Relaxed structures: HgS

In HgS, one S atom in 12 was replaced by Sb, I or Bi. All runs used one cell of 24 atoms, in which the atoms and the lattice relaxed.

Sb substituting for S in HgS (P3221), 1 in 12, spin-polarized, relaxed in PBE:
24
Lattice="-4.3348 7.815 0.0235 -4.6005 -7.9684 0 -0.0254 0.0146 9.78" pbc="T T T"
Hg -3.41 -4.121 0.046
Hg -3.258 3.916 0.047
Hg -1.098 0.155 0.06
S -5.342 1.699 1.56
S -5.573 -6.043 1.724
S -3.406 -2.372 1.665
S -3.233 5.653 1.673
Hg -4.015 -6.934 3.26
Hg -1.85 -3.185 3.26
Hg -6.274 -3.107 3.287
Hg -3.905 0.838 3.256
S -6.798 -0.023 4.82
S -2.44 -0.117 4.87
S -4.703 3.689 4.878
S -4.81 -3.921 4.983
Hg -8.269 -1.017 6.483
Hg -3.932 -1.007 6.496
Hg -6.215 2.812 6.498
Hg -6.271 -4.869 6.588
S -3.379 -5.804 8.15
Sb -1.136 -1.919 8.15
S -5.495 -1.772 8.128
S -3.164 2.194 8.195
Hg -5.458 -0.026 9.736

I substituting for S in HgS (P3221), 1 in 12, relaxed in PBE:
24
Lattice="-4.7149 7.775 0.1655 -4.3759 -7.5793 0 -0.1754 0.1013 9.9496" pbc="T T T"
Hg -3.247 -3.876 0.019
Hg -3.359 3.818 0.185
Hg -1.804 0.113 0.5
S -3.21 -2.064 1.622
S -5.565 1.864 1.615
S -5.267 -5.495 1.73
S -7.743 -2.022 1.807
Hg -3.766 -6.389 3.317
Hg -1.751 -2.898 3.317
Hg -6.26 -2.925 3.426
Hg -4.234 0.959 3.373
S -2.711 0.126 4.992
S -6.957 0.534 5.069
S -4.811 -3.624 5.183
S -5.014 4.031 5.177
Hg -8.208 -1.242 6.298
Hg -4.222 -0.737 6.613
Hg -6.262 -4.56 6.836
Hg -6.565 3.093 6.779
S -3.347 -5.459 8.291
S -5.748 -1.505 8.281
I -1.028 -1.442 8.291
S -3.436 2.213 8.467
Hg -5.825 0.241 9.913

Bi substituting for S in HgS (P3221), 1 in 12, spin-polarized, relaxed in PBE:
24
Lattice="-4.3289 7.8803 -0.0014 -4.6601 -8.0715 0 0.0019 -0.0011 9.7952" pbc="T T T"
Hg -3.464 -4.237 0.068
Hg -1.093 0.178 0.076
Hg -3.226 3.934 0.068
S -5.338 1.695 1.524
S -5.582 -6.091 1.724
S -3.43 -2.46 1.657
S -3.222 5.67 1.689
Hg -3.928 0.815 3.231
Hg -4.034 -6.989 3.265
Hg -1.886 -3.268 3.265
Hg -6.318 -3.187 3.298
S -2.466 -0.147 4.839
S -6.811 0 4.804
S -4.743 3.68 4.871
S -4.851 -3.968 5.005
Hg -8.287 -1.05 6.452
Hg -3.968 -1.019 6.461
Hg -6.265 2.762 6.461
Hg -6.308 -4.923 6.607
S -5.496 -1.794 8.118
S -3.411 -5.912 8.163
Bi -1.156 -2.005 8.163
S -3.131 2.221 8.206
Hg -5.435 -0.046 9.717
